CoNiAl2 (Cmcm)

The starting structure is that of NiAl (Pm-3m), with 1/2 of the Ni replaced by Co in one ordered arrangement.

Structure relaxed by PBE in the program VASP. Relaxed separately: the machine-learned potential MACE-MPA-0.

Computing times, on virtual CPUs of a shared server
Method | k-points | One run
PBE (VASP) | 8×8×9 | 2.7 min on 6 CPUs
MACE-MPA-0 | n/a | under 1 s on 1 CPU
One run is the wall time to compute the 8-atom cell from scratch, at fixed geometry with those k-points, plus any analysis of its bands, orbitals and charges, which differs between methods.

The density of states is a broadened average over interpolated bands, and can be 20% or more from the value at the Fermi level itself. The spins were started parallel, and another order may lie lower.

The crystal is orthorhombic (Cmcm). Its primitive cell in JSON:
{"lattice_angstrom": [[2.8458, -4.0892, 0.0], [2.8458, 4.0892, 0.0], [0.0, 0.0, 4.087]], "species": ["Al", "Al", "Al", "Al", "Co", "Co", "Ni", "Ni"], "fractional": [[0.1269, 0.3754, 0.75], [0.8731, 0.6246, 0.25], [0.6246, 0.8731, 0.75], [0.3754, 0.1269, 0.25], [0.6239, 0.3761, 0.75], [0.3761, 0.6239, 0.25], [0.1289, 0.8711, 0.75], [0.8711, 0.1289, 0.25]]}

At 0 K, MACE-MPA-0 finds no imaginary vibration in a supercell of 64 atoms.

Property | PBE | MACE-MPA-0
Formation energy (eV/atom) | −0.611 | −0.621
Spin moment per atom (μB) | 0.10 | n/a
Volume per atom (Å³) | 11.89 | 11.82
Bulk modulus (GPa) | n/a | 177
Density of states at E_F (states/eV per atom) | 0.67 | n/a

It has no band gap in PBE, and the states at the Fermi level are mainly Co d and Ni d.

A sample of this composition has been made, with a cell that fits Pm-3m (Muralikrishna et al., 2020).